Relaxed structures: AgGaBr2I2

One point defect at a time was put into AgGaBr2I2: Ag vacancy; He interstitial. The perfect cell has 30 atoms. Its lattice was held, and the atoms relaxed.

AgGaBr2I2 (P1), relaxed in r2SCAN (our DFT code):
30
Lattice="9.3507 2.9408 -5.6619 -0.2298 -0.4375 -11.2501 -3.3633 9.335 -5.5767" pbc="T T T"
I 7.474 7.024 -18.342
Br 4.162 10.738 -18.265
Ag 2.727 8.854 -16.862
Br 7.398 4.043 -15.445
I -1.683 7.368 -15.418
I 4.646 7.353 -15.45
Br 1.013 10.422 -15.392
Ga 6.077 2.644 -14.081
Ga 6.022 9.008 -14.06
Ga -0.307 9.023 -14.028
Br 1.196 1.418 -12.657
I 4.453 4.068 -12.712
Br 7.469 7.767 -12.667
I 4.397 10.432 -12.691
Br 1.14 7.782 -12.635
Ag 6.035 5.883 -11.263
Ag -0.294 5.898 -11.232
Ag 5.979 12.248 -11.242
I 7.953 4.382 -9.852
I 1.624 4.397 -9.82
Br -2.009 7.467 -9.762
Br 4.32 7.452 -9.794
I 1.568 10.762 -9.798
Ga 3 6.052 -8.43
I 1.431 1.112 -7.082
I 1.375 7.476 -7.06
Br 4.447 4.811 -7.037
Ag 3.013 2.928 -5.633
Br 1.299 4.496 -4.164
Ga -0.022 3.097 -2.799

AgGaBr2I2 (P1), relaxed in LDA (SIESTA):
30
Lattice="8.6748 2.7297 -5.5945 -0.1433 -0.3078 -10.9496 -3.0473 8.4858 -5.4829" pbc="T T T"
Br 4.225 9.75 -17.962
I 6.864 6.512 -17.892
Ag 2.633 8.281 -16.492
I 4.32 6.58 -15.161
Br 6.939 4.037 -15.099
I -1.523 6.578 -15.091
Ga 5.721 2.498 -13.776
Ga 5.685 8.259 -13.805
Ga -0.158 8.257 -13.734
Br 1.429 1.262 -12.409
I 4.032 3.785 -12.368
Br 1.393 7.023 -12.438
I 3.996 9.545 -12.396
Ag -0.199 5.554 -10.968
Ag 5.644 5.556 -11.038
Ag -0.163 -0.207 -10.939
I 7.331 3.855 -9.707
I 1.452 9.613 -9.666
Br 4.107 1.309 -9.574
I 1.488 3.852 -9.637
Br 4.071 7.07 -9.603
Br -1.772 7.068 -9.533
Ga 2.853 5.531 -8.28
Br 4.404 4.297 -6.984
Br -1.439 4.295 -6.914
I 1.164 6.818 -6.872
I 1.2 1.057 -6.843
Ag 2.812 2.829 -5.513
Br 1.239 4.343 -4.079
Ga 0.022 2.804 -2.756

A neutral Ag vacancy in AgGaBr2I2 (P1), 30-atom cell, spin-polarized, relaxed in r2SCAN (our DFT code):
29
Lattice="9.3507 2.9408 -5.6619 -0.2298 -0.4375 -11.2501 -3.3633 9.335 -5.5767" pbc="T T T"
Br 4.144 10.725 -18.208
Ag 2.689 8.82 -16.958
Br 7.422 3.948 -15.472
Br 0.933 10.366 -15.459
I 4.493 7.296 -15.421
I -1.746 7.306 -15.321
Ga 5.961 8.995 -14.112
Ga 6.06 2.658 -14.032
Ga -0.375 9.029 -14.015
Br 7.415 7.834 -12.77
I 4.347 10.533 -12.837
Br 1.279 1.308 -12.654
I 4.657 4.262 -12.674
Br 1.09 7.866 -12.567
I -1.742 4.005 -12.535
Ag 6.004 12.164 -11.278
Ag -0.27 5.954 -11.115
Br -2.228 7.435 -10.009
I 1.658 4.383 -9.87
I 7.948 4.648 -9.939
Br 4.333 7.438 -9.795
I 1.55 10.74 -9.716
Ga 3.072 6.057 -8.466
I 1.404 1.232 -7.118
Br 4.462 4.731 -7.081
I 1.362 7.336 -7.013
Ag 3.035 2.935 -5.562
Br 1.473 4.54 -3.985
Ga 0.094 3.057 -2.771

A neutral Ag vacancy in AgGaBr2I2 (P1), 30-atom cell, spin-polarized, relaxed in PBEsol (our DFT code) (doubtful):
29
Lattice="9.1726 2.8722 -5.5747 -0.2394 -0.4339 -11.1034 -3.3122 9.1351 -5.5031" pbc="T T T"
I 7.317 6.874 -18.061
Br 4.119 10.386 -18.025
Ag 2.68 8.624 -16.642
Br 7.267 3.912 -15.253
Br 0.946 10.176 -15.258
I -1.73 7.134 -15.21
I 4.481 7.127 -15.195
Ga 5.934 2.556 -13.83
Ga -0.363 8.812 -13.839
Ga 5.896 8.817 -13.849
I 4.237 10.381 -12.644
Br 1.205 1.357 -12.438
I 4.532 4.059 -12.383
Br 1.101 7.616 -12.419
Br 7.261 7.673 -12.398
Ag 5.871 11.961 -11.101
Ag -0.288 5.761 -11.047
I 7.783 4.398 -9.856
Br 4.222 7.234 -9.758
Br -2.058 7.315 -9.785
I 1.532 4.237 -9.676
I 1.511 10.472 -9.666
Ga 2.946 5.945 -8.347
I 1.352 1.164 -6.982
Br 4.357 4.681 -6.912
I 1.293 7.32 -6.929
Ag 2.97 2.866 -5.511
Br 1.39 4.445 -4.033
Ga -0.003 2.989 -2.784

A neutral Ag vacancy in AgGaBr2I2 (P1), 30-atom cell, spin-polarized, relaxed in LDA (SIESTA) (doubtful):
29
Lattice="8.6748 2.7297 -5.5945 -0.1433 -0.3078 -10.9496 -3.0473 8.4858 -5.4829" pbc="T T T"
Br 4.278 9.694 -17.958
I 6.896 6.531 -17.866
Ag 2.633 8.234 -16.55
Br 6.962 3.994 -15.103
I -1.527 6.539 -15.085
I 4.264 6.554 -15.126
Br 1.244 4.084 -14.898
Ga 5.742 2.501 -13.7
Ga -0.188 8.248 -13.729
Ga 5.628 8.252 -13.745
I 3.911 9.784 -12.581
Br 1.462 1.266 -12.419
Br 1.381 7.09 -12.374
Br 6.952 7.028 -12.297
I 4.298 3.91 -12.189
Ag -0.122 -0.233 -10.961
Ag -0.181 5.58 -10.912
I 7.263 4.152 -9.89
Br 4.103 6.816 -9.828
Br 4.048 1.253 -9.666
I 1.428 3.788 -9.617
Br -1.873 7.044 -9.566
I 1.513 9.601 -9.632
Ga 2.881 5.513 -8.363
Br 4.394 4.277 -6.994
I 1.154 6.759 -6.921
I 1.198 1.121 -6.833
Ag 2.854 2.831 -5.447
Ga 0.053 2.807 -2.778

A neutral He interstitial in AgGaBr2I2 (P1), 30-atom cell, relaxed in r2SCAN (our DFT code):
31
Lattice="9.3507 2.9408 -5.6619 -0.2298 -0.4375 -11.2501 -3.3633 9.335 -5.5767" pbc="T T T"
Br 3.97 10.89 -18.206
Ag 2.698 8.877 -16.816
I -1.609 7.414 -15.554
Br 7.342 4.064 -15.493
I 4.767 7.465 -15.541
Br 1.05 10.474 -15.335
Ga 5.951 2.724 -14.131
Ga -0.311 9.033 -14.053
Ga 6.098 9.035 -14.012
I 4.332 4.223 -12.842
Br 1.242 1.371 -12.719
I -1.785 4.048 -12.661
I 4.415 10.406 -12.663
Br 7.487 7.718 -12.63
Br 1.105 7.768 -12.647
He -2.621 7.115 -12.495
Ag 6.019 5.816 -11.272
Ag -0.253 5.875 -11.142
I 7.94 4.346 -9.848
I 1.69 4.382 -9.782
Br 4.381 7.449 -9.773
I 1.52 10.765 -9.822
Br -1.821 7.514 -9.572
Ga 3.072 6.048 -8.407
I 1.388 1.095 -7.128
Br 4.511 4.799 -7.013
I 1.44 7.46 -7.04
Ag 2.997 2.91 -5.72
Ag 9.317 2.956 -5.672
Br 1.278 4.465 -4.241
Ga 0.011 3.06 -2.835

A neutral He interstitial in AgGaBr2I2 (P1), 30-atom cell, relaxed in PBEsol (our DFT code):
31
Lattice="9.1726 2.8722 -5.5747 -0.2394 -0.4339 -11.1034 -3.3122 9.1351 -5.5031" pbc="T T T"
I 7.365 6.826 -18.037
Br 3.849 10.663 -17.888
Ag 2.611 8.643 -16.584
I -1.599 7.213 -15.37
I 4.657 7.262 -15.365
Br 7.245 3.993 -15.286
Br 1.051 10.262 -15.13
Ga 5.819 2.676 -13.937
Ga -0.329 8.838 -13.853
Ga 5.965 8.843 -13.833
I 4.192 4.182 -12.676
Br 1.221 1.299 -12.538
I 4.275 10.211 -12.499
He -2.623 6.971 -12.37
Br 1.081 7.587 -12.426
Ag 5.878 5.688 -11.117
Ag 5.829 11.989 -11.082
Ag -0.253 5.704 -10.993
I 7.773 4.225 -9.758
I 1.664 4.242 -9.68
I 1.488 10.502 -9.716
Br 4.328 7.323 -9.637
Br -1.755 7.366 -9.485
Ga 3.005 5.917 -8.288
I 1.315 1.104 -7.02
Br 4.433 4.681 -6.87
I 1.349 7.312 -6.937
Br -1.826 4.676 -6.849
Ag 2.928 2.829 -5.615
Br 1.282 4.406 -4.186
Ga 0.002 2.991 -2.8
